Relaxed structures: MnNiP

In MnNiP, every Mn atom was replaced by Fe, Co, Mo or Pd. Each began in the structure of MnNiP, and the atoms and the lattice relaxed within its symmetry.

FeNiP (P-62m), spin-polarized, relaxed in PBE (Quantum ESPRESSO):
{"group": "P-62m", "cell": {"a": 5.783, "c": 3.408}, "sites": [["Fe", "3f", 0, 0.6, 0], ["Ni", "3g", 0, 0.2581, 0.5], ["P", "1a", 0, 0, 0], ["P", "2d", "1/3", "2/3", 0.5]]}

PdNiP (P-62m), relaxed in PBE (Quantum ESPRESSO):
{"group": "P-62m", "cell": {"a": 6.025, "c": 3.658}, "sites": [["Ni", "3g", 0, 0.2543, 0.5], ["P", "1a", 0, 0, 0], ["P", "2d", "1/3", "2/3", 0.5], ["Pd", "3f", 0, 0.5966, 0]]}

MoNiP (P-62m), held on the lattice of MnNiP, relaxed in PBE (Quantum ESPRESSO):
{"group": "P-62m", "cell": {"a": 5.861, "c": 3.463}, "sites": [["Mo", "3f", 0, 0.5867, 0], ["Ni", "3g", 0, 0.2478, 0.5], ["P", "1a", 0, 0, 0], ["P", "2d", "1/3", "2/3", 0.5]]}
